Relaxed structures: CaAs2

In CaAs2, every Ca atom was replaced by Mg, Sr, Ba or La. Each began in the structure of CaAs2, and the atoms and the lattice relaxed within its symmetry.

CaAs2 (P21/m), relaxed in MS0 (VASP):
{"group": "P2_1/m", "cell": {"a": 4.44, "b": 3.757, "c": 8.506, "beta": 98.72}, "sites": [["As", "2e", 0.3217, 0.25, 0.5188], ["As", "2e", 0.432, 0.75, 0.9005], ["Ca", "2e", 0.114, 0.75, 0.2237]]}

CaAs2 (P21/m), relaxed in HSEsol (our DFT code):
{"group": "P2_1/m", "cell": {"a": 4.391, "b": 3.706, "c": 8.301, "beta": 98.69}, "sites": [["As", "2e", 0.3221, 0.25, 0.5196], ["As", "2e", 0.43, 0.75, 0.8993], ["Ca", "2e", 0.1142, 0.75, 0.2225]]}

CaAs2 (P21/m), relaxed in AM05 (SIESTA):
{"group": "P2_1/m", "cell": {"a": 4.382, "b": 3.809, "c": 8.223, "beta": 100.34}, "sites": [["As", "2e", 0.3184, 0.25, 0.521], ["As", "2e", 0.4358, 0.75, 0.8928], ["Ca", "2e", 0.1041, 0.75, 0.2146]]}

MgAs2 (P21/m), unstable to distortion according to a learned potential, relaxed in PBEsol (our DFT code):
{"group": "P2_1/m", "cell": {"a": 4.121, "b": 3.589, "c": 7.959, "beta": 97.45}, "sites": [["As", "2e", 0.2804, 0.25, 0.5203], ["As", "2e", 0.3991, 0.75, 0.8901], ["Mg", "2e", 0.1432, 0.75, 0.223]]}

MgAs2 (P21/m), unstable to distortion according to a learned potential, relaxed in r2SCAN (our DFT code):
{"group": "P2_1/m", "cell": {"a": 4.092, "b": 3.634, "c": 8.212, "beta": 94.1}, "sites": [["As", "2e", 0.3029, 0.25, 0.5248], ["As", "2e", 0.4138, 0.75, 0.8959], ["Mg", "2e", 0.1335, 0.75, 0.2259]]}

MgAs2 (P21/m), unstable to distortion according to a learned potential, relaxed in HSEsol (our DFT code):
{"group": "P2_1/m", "cell": {"a": 4.077, "b": 3.584, "c": 8.109, "beta": 94.83}, "sites": [["As", "2e", 0.3026, 0.25, 0.5242], ["As", "2e", 0.415, 0.75, 0.895], ["Mg", "2e", 0.1294, 0.75, 0.2259]]}

MgAs2 (P21/m), unstable to distortion according to a learned potential, relaxed in HSE06 (our DFT code):
{"group": "P2_1/m", "cell": {"a": 4.106, "b": 3.611, "c": 8.194, "beta": 94.36}, "sites": [["As", "2e", 0.3036, 0.25, 0.5242], ["As", "2e", 0.4163, 0.75, 0.896], ["Mg", "2e", 0.1301, 0.75, 0.2272]]}

MgAs2 (P21/m), unstable to distortion according to a learned potential, relaxed in AM05 (SIESTA):
{"group": "P2_1/m", "cell": {"a": 4.16, "b": 3.628, "c": 7.988, "beta": 97.68}, "sites": [["As", "2e", 0.2787, 0.25, 0.5205], ["As", "2e", 0.396, 0.75, 0.8884], ["Mg", "2e", 0.1457, 0.75, 0.2211]]}

SrAs2 (P21/m), relaxed in PBEsol (our DFT code):
{"group": "P2_1/m", "cell": {"a": 4.546, "b": 3.891, "c": 8.535, "beta": 100.67}, "sites": [["As", "2e", 0.334, 0.25, 0.5209], ["As", "2e", 0.4587, 0.75, 0.9032], ["Sr", "2e", 0.0839, 0.75, 0.2176]]}

SrAs2 (P21/m), relaxed in HSEsol (our DFT code):
{"group": "P2_1/m", "cell": {"a": 4.614, "b": 3.788, "c": 8.634, "beta": 98.55}, "sites": [["As", "2e", 0.3351, 0.25, 0.521], ["As", "2e", 0.438, 0.75, 0.9053], ["Sr", "2e", 0.1041, 0.75, 0.224]]}

SrAs2 (P21/m), relaxed in HSE06 (our DFT code):
{"group": "P2_1/m", "cell": {"a": 4.671, "b": 3.816, "c": 8.785, "beta": 98.35}, "sites": [["As", "2e", 0.336, 0.25, 0.5206], ["As", "2e", 0.4371, 0.75, 0.9067], ["Sr", "2e", 0.1069, 0.75, 0.2257]]}

SrAs2 (P21/m), relaxed in AM05 (SIESTA):
{"group": "P2_1/m", "cell": {"a": 4.576, "b": 3.935, "c": 8.619, "beta": 100.88}, "sites": [["As", "2e", 0.332, 0.25, 0.5211], ["As", "2e", 0.4579, 0.75, 0.9019], ["Sr", "2e", 0.0852, 0.75, 0.218]]}

BaAs2 (P21/m), relaxed in PBEsol (our DFT code):
{"group": "P2_1/m", "cell": {"a": 4.874, "b": 3.945, "c": 8.754, "beta": 99.54}, "sites": [["As", "2e", 0.3532, 0.25, 0.5255], ["As", "2e", 0.462, 0.75, 0.9087], ["Ba", "2e", 0.0788, 0.75, 0.2202]]}

BaAs2 (P21/m), relaxed in MS0 (VASP):
{"group": "P2_1/m", "cell": {"a": 4.918, "b": 3.927, "c": 9.24, "beta": 97.89}, "sites": [["As", "2e", 0.3491, 0.25, 0.5215], ["As", "2e", 0.4417, 0.75, 0.9147], ["Ba", "2e", 0.1027, 0.75, 0.2275]]}

BaAs2 (P21/m), relaxed in HSEsol (our DFT code):
{"group": "P2_1/m", "cell": {"a": 4.886, "b": 3.856, "c": 8.962, "beta": 97.98}, "sites": [["As", "2e", 0.3502, 0.25, 0.5238], ["As", "2e", 0.4433, 0.75, 0.9117], ["Ba", "2e", 0.0973, 0.75, 0.2258]]}

BaAs2 (P21/m), relaxed in HSE06 (our DFT code):
{"group": "P2_1/m", "cell": {"a": 4.932, "b": 3.886, "c": 9.164, "beta": 97.61}, "sites": [["As", "2e", 0.3495, 0.25, 0.5225], ["As", "2e", 0.4392, 0.75, 0.9138], ["Ba", "2e", 0.1037, 0.75, 0.2278]]}

BaAs2 (P21/m), relaxed in AM05 (SIESTA):
{"group": "P2_1/m", "cell": {"a": 4.875, "b": 4.001, "c": 8.923, "beta": 99.51}, "sites": [["As", "2e", 0.3489, 0.25, 0.5239], ["As", "2e", 0.4585, 0.75, 0.9091], ["Ba", "2e", 0.0838, 0.75, 0.2213]]}

LaAs2 (P21/m), unstable to distortion according to a learned potential, relaxed in PBEsol (our DFT code):
{"group": "P2_1/m", "cell": {"a": 4.14, "b": 4.131, "c": 8.477, "beta": 103.95}, "sites": [["As", "2e", 0.2519, 0.25, 0.4982], ["As", "2e", 0.4541, 0.75, 0.9088], ["La", "2e", 0.1076, 0.75, 0.217]]}

LaAs2 (P21/m), unstable to distortion according to a learned potential, relaxed in r2SCAN (our DFT code):
{"group": "P2_1/m", "cell": {"a": 4.178, "b": 4.321, "c": 8.567, "beta": 103.96}, "sites": [["As", "2e", 0.2525, 0.75, 0.4979], ["As", "2e", 0.4611, 0.25, 0.9245], ["La", "2e", 0.1098, 0.25, 0.2211]]}

LaAs2 (P21/m), unstable to distortion according to a learned potential, relaxed in HSEsol (our DFT code):
{"group": "P2_1/m", "cell": {"a": 4.145, "b": 4.134, "c": 8.483, "beta": 103.85}, "sites": [["As", "2e", 0.2539, 0.25, 0.4981], ["As", "2e", 0.4562, 0.75, 0.9127], ["La", "2e", 0.1078, 0.75, 0.2187]]}

LaAs2 (P21/m), unstable to distortion according to a learned potential, relaxed in HSE06 (our DFT code):
{"group": "P2_1/m", "cell": {"a": 4.145, "b": 4.305, "c": 8.513, "beta": 103.21}, "sites": [["As", "2e", 0.2698, 0.75, 0.4978], ["As", "2e", 0.4574, 0.25, 0.9237], ["La", "2e", 0.1051, 0.25, 0.2191]]}

LaAs2 (P21/m), unstable to distortion according to a learned potential, relaxed in AM05 (SIESTA):
{"group": "P2_1/m", "cell": {"a": 4.166, "b": 4.175, "c": 8.474, "beta": 104.07}, "sites": [["As", "2e", 0.252, 0.75, 0.4982], ["As", "2e", 0.4532, 0.25, 0.9067], ["La", "2e", 0.1074, 0.25, 0.2163]]}

BaAs2 (P21/m), held on the lattice of CaAs2, relaxed in PBEsol (our DFT code):
{"group": "P2_1/m", "cell": {"a": 4.325, "b": 3.799, "c": 8.164, "beta": 100.43}, "sites": [["As", "2e", 0.3274, 0.25, 0.5182], ["As", "2e", 0.466, 0.75, 0.904], ["Ba", "2e", 0.076, 0.75, 0.2139]]}

BaAs2 (P21/m), held on the lattice of CaAs2, relaxed in r2SCAN (our DFT code):
{"group": "P2_1/m", "cell": {"a": 4.417, "b": 3.775, "c": 8.407, "beta": 98.76}, "sites": [["As", "2e", 0.3346, 0.25, 0.5203], ["As", "2e", 0.4614, 0.75, 0.9087], ["Ba", "2e", 0.0786, 0.75, 0.2189]]}

BaAs2 (P21/m), held on the lattice of CaAs2, relaxed in HSEsol (our DFT code):
{"group": "P2_1/m", "cell": {"a": 4.379, "b": 3.725, "c": 8.281, "beta": 98.88}, "sites": [["As", "2e", 0.3329, 0.25, 0.521], ["As", "2e", 0.4585, 0.75, 0.9062], ["Ba", "2e", 0.08, 0.75, 0.2177]]}

BaAs2 (P21/m), held on the lattice of CaAs2, relaxed in HSE06 (our DFT code):
{"group": "P2_1/m", "cell": {"a": 4.438, "b": 3.754, "c": 8.398, "beta": 98.66}, "sites": [["As", "2e", 0.3345, 0.25, 0.5213], ["As", "2e", 0.4561, 0.75, 0.9071], ["Ba", "2e", 0.0816, 0.75, 0.2189]]}

BaAs2 (P21/m), held on the lattice of CaAs2, relaxed in AM05 (SIESTA):
{"group": "P2_1/m", "cell": {"a": 4.361, "b": 3.84, "c": 8.198, "beta": 100.83}, "sites": [["As", "2e", 0.325, 0.25, 0.5181], ["As", "2e", 0.4639, 0.75, 0.9022], ["Ba", "2e", 0.0771, 0.75, 0.2123]]}
